ScLa2Zn3 (P4/mmm)

This crystal was modelled from CaLa2Zn3 (P4/mmm) by replacing Ca by Sc.

Method
Structure relaxed by r2SCAN in a DFT program. Relaxed separately: the hybrid HSE06.

Computing times, on virtual CPUs of a shared AMD EPYC server
Method | k-points | One run
r2SCAN | 11×11×4 | 54 s on 1 CPU
r2SCAN+SOC | 11×11×4 | 2 min on 2 CPUs
HSE06 | 9×9×3 | 48 s on 4 CPUs
One run is the wall time to compute the 6-atom cell from scratch, at fixed geometry with those k-points, plus any analysis of its bands, orbitals and charges, which differs between methods.

The plasma energy is the unscreened one, from the bands' slopes on the Fermi surface, which was sampled on a fine grid of its own, and not on the k-mesh. It is not the plasmon's energy, which is shifted by transitions between bands. Among metals that have been measured, Drude fits to optical data mostly come within 10% of such values for simple and noble metals. They are up to about 40% lower for transition metals and their compounds, and lower still for strongly correlated ones. The mean over directions is a root mean square, and can be far from the value in any one direction: here the values in the basal plane and along c differ by a factor of up to 1.5. The product ρλ of resistivity and mean free path follows from the Fermi surface alone, which was sampled on a fine grid of its own, and not on the k-mesh. It assumes one mean free path λ for all electrons, and gives neither ρ nor λ by itself. The smaller it is, the less resistivity a thin film's or wire's surfaces add. As a guide to real films it is rough: among metals that have been measured, fits to resistivity against thickness match it for some, and are larger for most, at times tenfold. The mean over directions is a harmonic one, and can be far from the value in any one direction: here the values in the basal plane and along c differ by a factor of up to 2.3. HSE06 tends to make a metal's bands too wide and its moments too large, so a GGA is often nearer to measurement.

Structure
The crystal is tetragonal (P4/mmm). Its primitive cell in fractional coordinates:
a, b, c = 3.518, 3.518, 11.36 Å; α, β, γ = 90°, 90°, 90°
Sc 0 0 0
Zn 0.5 0.5 0.5
Zn 0.5 0.5 0.1261
Zn 0.5 0.5 0.8739
La 0 0 0.318
La 0 0 0.682

Stability
At 0 K, PBEsol in a DFT program finds an imaginary vibration in a supercell of 192 atoms, which may only come from too few k-points.

Properties
Method | Formation energy (eV/atom) | Volume per atom (Å³) | Drude plasma energy (mean over directions), in eV | Resistivity times mean free path, ρλ (mean over directions), in 10⁻¹⁶ Ω m²
r2SCAN | −0.327 | 23.44 | 3.76 | 13.6
HSE06 | −0.315 | 24.02 | n/a | n/a

It has no band gap in r2SCAN, and the states at the Fermi level are mainly La d and Sc d. It has none in HSE06 either.